Relaxed structures: Mg2SnSiN4

A uniaxial stress strained Mg2SnSiN4 along [001]. Positive strain is tensile. The atoms and the rest of the lattice relaxed, so that the only stress is the imposed one.

Mg2SnSiN4 (I-42m), relaxed in LAK (VASP):
{"group": "I-42m", "cell": {"a": 4.537, "c": 9.469}, "sites": [["Mg", "4d", 0, 0.5, 0.25], ["N", "8i", 0.2188, 0.2188, 0.6137], ["Si", "2b", 0, 0, 0.5], ["Sn", "2a", 0, 0, 0]]}

Mg2SnSiN4 (I-42m), -0.5% uniaxial strain along [001], relaxed in HSE06 (VASP):
{"group": "I-42m", "cell": {"a": 4.505, "c": 9.432}, "sites": [["Mg", "4d", 0, 0.5, 0.25], ["N", "8i", 0.2203, 0.2203, 0.613], ["Si", "2b", 0, 0, 0.5], ["Sn", "2a", 0, 0, 0]]}

Mg2SnSiN4 (I-42m), -0.5% uniaxial strain along [001], relaxed in PBEsol (VASP):
{"group": "I-42m", "cell": {"a": 4.515, "c": 9.472}, "sites": [["Mg", "4d", 0, 0.5, 0.25], ["N", "8i", 0.2198, 0.2198, 0.6138], ["Si", "2b", 0, 0, 0.5], ["Sn", "2a", 0, 0, 0]]}

Mg2SnSiN4 (I-42m), -0.5% uniaxial strain along [001], relaxed in r2SCAN (VASP):
{"group": "I-42m", "cell": {"a": 4.519, "c": 9.425}, "sites": [["Mg", "4d", 0, 0.5, 0.25], ["N", "8i", 0.2194, 0.2194, 0.6137], ["Si", "2b", 0, 0, 0.5], ["Sn", "2a", 0, 0, 0]]}

Mg2SnSiN4 (I-42m), -0.5% uniaxial strain along [001], relaxed in LAK (VASP):
{"group": "I-42m", "cell": {"a": 4.544, "c": 9.422}, "sites": [["Mg", "4d", 0, 0.5, 0.25], ["N", "8i", 0.2189, 0.2189, 0.6138], ["Si", "2b", 0, 0, 0.5], ["Sn", "2a", 0, 0, 0]]}

Mg2SnSiN4 (I-42m), +0.5% uniaxial strain along [001], relaxed in HSE06 (VASP):
{"group": "I-42m", "cell": {"a": 4.491, "c": 9.527}, "sites": [["Mg", "4d", 0, 0.5, 0.25], ["N", "8i", 0.2202, 0.2202, 0.6128], ["Si", "2b", 0, 0, 0.5], ["Sn", "2a", 0, 0, 0]]}

Mg2SnSiN4 (I-42m), +0.5% uniaxial strain along [001], relaxed in PBEsol (VASP):
{"group": "I-42m", "cell": {"a": 4.501, "c": 9.567}, "sites": [["Mg", "4d", 0, 0.5, 0.25], ["N", "8i", 0.2197, 0.2197, 0.6136], ["Si", "2b", 0, 0, 0.5], ["Sn", "2a", 0, 0, 0]]}

Mg2SnSiN4 (I-42m), +0.5% uniaxial strain along [001], relaxed in r2SCAN (VASP):
{"group": "I-42m", "cell": {"a": 4.505, "c": 9.52}, "sites": [["Mg", "4d", 0, 0.5, 0.25], ["N", "8i", 0.2194, 0.2194, 0.6135], ["Si", "2b", 0, 0, 0.5], ["Sn", "2a", 0, 0, 0]]}

Mg2SnSiN4 (I-42m), +0.5% uniaxial strain along [001], relaxed in LAK (VASP):
{"group": "I-42m", "cell": {"a": 4.53, "c": 9.517}, "sites": [["Mg", "4d", 0, 0.5, 0.25], ["N", "8i", 0.2188, 0.2188, 0.6136], ["Si", "2b", 0, 0, 0.5], ["Sn", "2a", 0, 0, 0]]}

Mg2SnSiN4 (I-42m), +1% uniaxial strain along [001], relaxed in HSE06 (VASP):
{"group": "I-42m", "cell": {"a": 4.484, "c": 9.575}, "sites": [["Mg", "4d", 0, 0.5, 0.25], ["N", "8i", 0.2201, 0.2201, 0.6127], ["Si", "2b", 0, 0, 0.5], ["Sn", "2a", 0, 0, 0]]}

Mg2SnSiN4 (I-42m), +1% uniaxial strain along [001], relaxed in PBEsol (VASP):
{"group": "I-42m", "cell": {"a": 4.494, "c": 9.614}, "sites": [["Mg", "4d", 0, 0.5, 0.25], ["N", "8i", 0.2197, 0.2197, 0.6135], ["Si", "2b", 0, 0, 0.5], ["Sn", "2a", 0, 0, 0]]}

Mg2SnSiN4 (I-42m), +1% uniaxial strain along [001], relaxed in r2SCAN (VASP):
{"group": "I-42m", "cell": {"a": 4.498, "c": 9.567}, "sites": [["Mg", "4d", 0, 0.5, 0.25], ["N", "8i", 0.2193, 0.2193, 0.6134], ["Si", "2b", 0, 0, 0.5], ["Sn", "2a", 0, 0, 0]]}

Mg2SnSiN4 (I-42m), +1% uniaxial strain along [001], relaxed in LAK (VASP):
{"group": "I-42m", "cell": {"a": 4.524, "c": 9.564}, "sites": [["Mg", "4d", 0, 0.5, 0.25], ["N", "8i", 0.2188, 0.2188, 0.6135], ["Si", "2b", 0, 0, 0.5], ["Sn", "2a", 0, 0, 0]]}

Mg2SnSiN4 (I-42m), +1% uniaxial strain along [001], other dimensions held, relaxed in HSE06 (VASP):
{"group": "I-42m", "cell": {"a": 4.498, "c": 9.575}, "sites": [["Mg", "4d", 0, 0.5, 0.25], ["N", "8i", 0.2201, 0.2201, 0.6126], ["Si", "2b", 0, 0, 0.5], ["Sn", "2a", 0, 0, 0]]}

Mg2SnSiN4 (I-42m), +1% uniaxial strain along [001], other dimensions held, relaxed in PBEsol (VASP):
{"group": "I-42m", "cell": {"a": 4.508, "c": 9.614}, "sites": [["Mg", "4d", 0, 0.5, 0.25], ["N", "8i", 0.2197, 0.2197, 0.6133], ["Si", "2b", 0, 0, 0.5], ["Sn", "2a", 0, 0, 0]]}

Mg2SnSiN4 (I-42m), +1% uniaxial strain along [001], other dimensions held, relaxed in r2SCAN (VASP):
{"group": "I-42m", "cell": {"a": 4.513, "c": 9.567}, "sites": [["Mg", "4d", 0, 0.5, 0.25], ["N", "8i", 0.2193, 0.2193, 0.6133], ["Si", "2b", 0, 0, 0.5], ["Sn", "2a", 0, 0, 0]]}

Mg2SnSiN4 (I-42m), +1% uniaxial strain along [001], other dimensions held, relaxed in LAK (VASP):
{"group": "I-42m", "cell": {"a": 4.537, "c": 9.564}, "sites": [["Mg", "4d", 0, 0.5, 0.25], ["N", "8i", 0.2188, 0.2188, 0.6134], ["Si", "2b", 0, 0, 0.5], ["Sn", "2a", 0, 0, 0]]}
